Relaxed structures: Mg2CdZnO4

In Mg2CdZnO4, every Mg atom was replaced by Ca, Cu or Sn. Each began in the structure of Mg2CdZnO4, and the atoms and the lattice relaxed within its symmetry.

Mg2CdZnO4 (Pmm2), relaxed in PBEsol:
{"group": "Pmm2", "cell": {"a": 3.071, "b": 4.377, "c": 6.215}, "sites": [["Cd", "1d", 0.5, 0.5, 0.7509], ["Mg", "1a", 0, 0, 0.4922], ["Mg", "1d", 0.5, 0.5, 0.2494], ["O", "1b", 0, 0.5, 0.0258], ["O", "1b", 0, 0.5, 0.4732], ["O", "1c", 0.5, 0, 0.2525], ["O", "1c", 0.5, 0, 0.7437], ["Zn", "1a", 0, 0, 0.0122]]}

CdSn2ZnO4 (Pmm2), unstable to distortion according to a learned potential, relaxed in PBEsol:
{"group": "Pmm2", "cell": {"a": 3.522, "b": 4.231, "c": 8.013}, "sites": [["Cd", "1d", 0.5, 0.5, 0.79], ["O", "1b", 0, 0.5, 0.0279], ["O", "1b", 0, 0.5, 0.6244], ["O", "1c", 0.5, 0, 0.0988], ["O", "1c", 0.5, 0, 0.7053], ["Sn", "1a", 0, 0, 0.5371], ["Sn", "1d", 0.5, 0.5, 0.2147], ["Zn", "1a", 0, 0, 0.0018]]}
